Zr3Ag2AuAl3 (P-62m)

Zr3Ag2AuAl3 was modelled from Zr3Rh2AuAl3 (P-62m) by replacing Rh by Ag.

Structure relaxed by r2SCAN in our DFT code. Relaxed separately: the hybrid HSE06 (our DFT code) and PBEsol (our DFT code).

Computing times, on virtual CPUs of a shared AMD EPYC server
Method | k-points | One run
r2SCAN (our DFT code) | 5×5×9 | 60 s on 1 CPU
PBEsol (our DFT code) | 5×5×9 | 33 s on 1 CPU
rMS-RPBEl (VASP) | 5×5×9 | not given
HSE06 (our DFT code) | 5×5×9 | 75 s on 6 CPUs
One run is the wall time to compute the 9-atom cell from scratch, at fixed geometry with those k-points, plus any analysis of its bands, orbitals and charges, which differs between methods.

HSE06 tends to make a metal's bands too wide and its moments too large, so a GGA is often nearer to measurement. The density of states is a broadened average over interpolated bands, and can be 20% or more from the value at the Fermi level itself.

The crystal is hexagonal (P-62m). Its primitive cell in JSON:
{"lattice_angstrom": [[7.5001, 0.0, 0.0], [-3.75, 6.4953, 0.0], [0.0, 0.0, 3.444]], "species": ["Al", "Al", "Al", "Zr", "Zr", "Zr", "Ag", "Ag", "Au"], "fractional": [[0.7301, 0.0, 0.5], [0.2699, 0.2699, 0.5], [0.0, 0.7301, 0.5], [0.3857, 0.0, 0.0], [0.6143, 0.6143, 0.0], [0.0, 0.3857, 0.0], [0.3333, 0.6667, 0.5], [0.6667, 0.3333, 0.5], [0.0, 0.0, 0.0]]}

Formation energy (eV/atom): r2SCAN gives −0.367, HSE06 gives −0.363, PBEsol gives −0.377
Volume per atom (Å³): r2SCAN gives 18.64, HSE06 gives 18.62, PBEsol gives 18.26
Bulk modulus (GPa): PBEsol gives 126
Density of states at E_F (states/eV per atom): r2SCAN gives 0.53, HSE06 gives 0.39, PBEsol gives 0.62
Shear modulus (GPa): PBEsol gives 46
Debye temperature from elasticity (K): PBEsol gives 310

It has no band gap in r2SCAN, and the states at the Fermi level are mainly Zr d. It has none in HSE06 either. SCAN in the program VASP has no result, as it relaxes the crystal to another structure.

At 0 K, PBEsol finds no imaginary vibration at the zone centre, though the machine-learned potential PET-MAD-S 1.6 finds it unstable, with imaginary vibration in a supercell of 36 atoms (down to 63i cm⁻¹).